Relaxed structures: SiSn

A uniaxial stress strained SiSn along [100]. Positive strain is tensile. Indices refer to the conventional cell of the ordered crystal (Imm2). On the cubic axes of the simpler crystal in which Si and Sn aren't told apart, [100] is of the type <110>. The atoms and the rest of the lattice relaxed, so that the only stress is the imposed one.

SiSn (Imm2), relaxed in PBEsol (VASP):
{"group": "Imm2", "cell": {"a": 4.219, "b": 4.248, "c": 29.963}, "sites": [["Si", "2a", 0, 0, 0.1517], ["Si", "2a", 0, 0, 0.5516], ["Si", "2a", 0, 0, 0.7519], ["Si", "2a", 0, 0, 0.9515], ["Si", "2b", 0, 0.5, 0.293], ["Sn", "2a", 0, 0, 0.3426], ["Sn", "2b", 0, 0.5, 0.1019], ["Sn", "2b", 0, 0.5, 0.5018], ["Sn", "2b", 0, 0.5, 0.7018], ["Sn", "2b", 0, 0.5, 0.9022]]}

SiSn (Imm2), -2% uniaxial strain along [100], relaxed in PBEsol (VASP):
{"group": "Imm2", "cell": {"a": 4.135, "b": 4.253, "c": 30.2}, "sites": [["Si", "2a", 0, 0, 0.2932], ["Si", "2b", 0, 0.5, 0.1514], ["Si", "2b", 0, 0.5, 0.5513], ["Si", "2b", 0, 0.5, 0.7517], ["Si", "2b", 0, 0.5, 0.9511], ["Sn", "2a", 0, 0, 0.1022], ["Sn", "2a", 0, 0, 0.5022], ["Sn", "2a", 0, 0, 0.7022], ["Sn", "2a", 0, 0, 0.9025], ["Sn", "2b", 0, 0.5, 0.3422]]}

SiSn (Imm2), -1% uniaxial strain along [100], relaxed in PBEsol (VASP):
{"group": "Imm2", "cell": {"a": 4.177, "b": 4.251, "c": 30.083}, "sites": [["Si", "2a", 0, 0, 0.1515], ["Si", "2a", 0, 0, 0.5515], ["Si", "2a", 0, 0, 0.7518], ["Si", "2a", 0, 0, 0.9513], ["Si", "2b", 0, 0.5, 0.2931], ["Sn", "2a", 0, 0, 0.3424], ["Sn", "2b", 0, 0.5, 0.1021], ["Sn", "2b", 0, 0.5, 0.502], ["Sn", "2b", 0, 0.5, 0.702], ["Sn", "2b", 0, 0.5, 0.9023]]}

SiSn (Imm2), +1% uniaxial strain along [100], relaxed in PBEsol (VASP):
{"group": "Imm2", "cell": {"a": 4.247, "b": 4.261, "c": 29.839}, "sites": [["Si", "2a", 0, 0, 0.3482], ["Si", "2a", 0, 0, 0.5484], ["Si", "2a", 0, 0, 0.748], ["Si", "2a", 0, 0, 0.9482], ["Si", "2b", 0, 0.5, 0.7071], ["Sn", "2a", 0, 0, 0.1572], ["Sn", "2b", 0, 0.5, 0.098], ["Sn", "2b", 0, 0.5, 0.2984], ["Sn", "2b", 0, 0.5, 0.4983], ["Sn", "2b", 0, 0.5, 0.8983]]}

SiSn (Imm2), +2% uniaxial strain along [100], relaxed in PBEsol (VASP):
{"group": "Imm2", "cell": {"a": 4.245, "b": 4.304, "c": 29.712}, "sites": [["Si", "2a", 0, 0, 0.7072], ["Si", "2b", 0, 0.5, 0.348], ["Si", "2b", 0, 0.5, 0.5482], ["Si", "2b", 0, 0.5, 0.7479], ["Si", "2b", 0, 0.5, 0.948], ["Sn", "2a", 0, 0, 0.0982], ["Sn", "2a", 0, 0, 0.2985], ["Sn", "2a", 0, 0, 0.4985], ["Sn", "2a", 0, 0, 0.8984], ["Sn", "2b", 0, 0.5, 0.157]]}

SiSn (Imm2), +2% uniaxial strain along [100], other dimensions held, relaxed in PBEsol (VASP):
{"group": "Imm2", "cell": {"a": 4.248, "b": 4.304, "c": 29.963}, "sites": [["Si", "2a", 0, 0, 0.7071], ["Si", "2b", 0, 0.5, 0.3481], ["Si", "2b", 0, 0.5, 0.5482], ["Si", "2b", 0, 0.5, 0.748], ["Si", "2b", 0, 0.5, 0.9481], ["Sn", "2a", 0, 0, 0.0982], ["Sn", "2a", 0, 0, 0.2985], ["Sn", "2a", 0, 0, 0.4984], ["Sn", "2a", 0, 0, 0.8984], ["Sn", "2b", 0, 0.5, 0.1569]]}
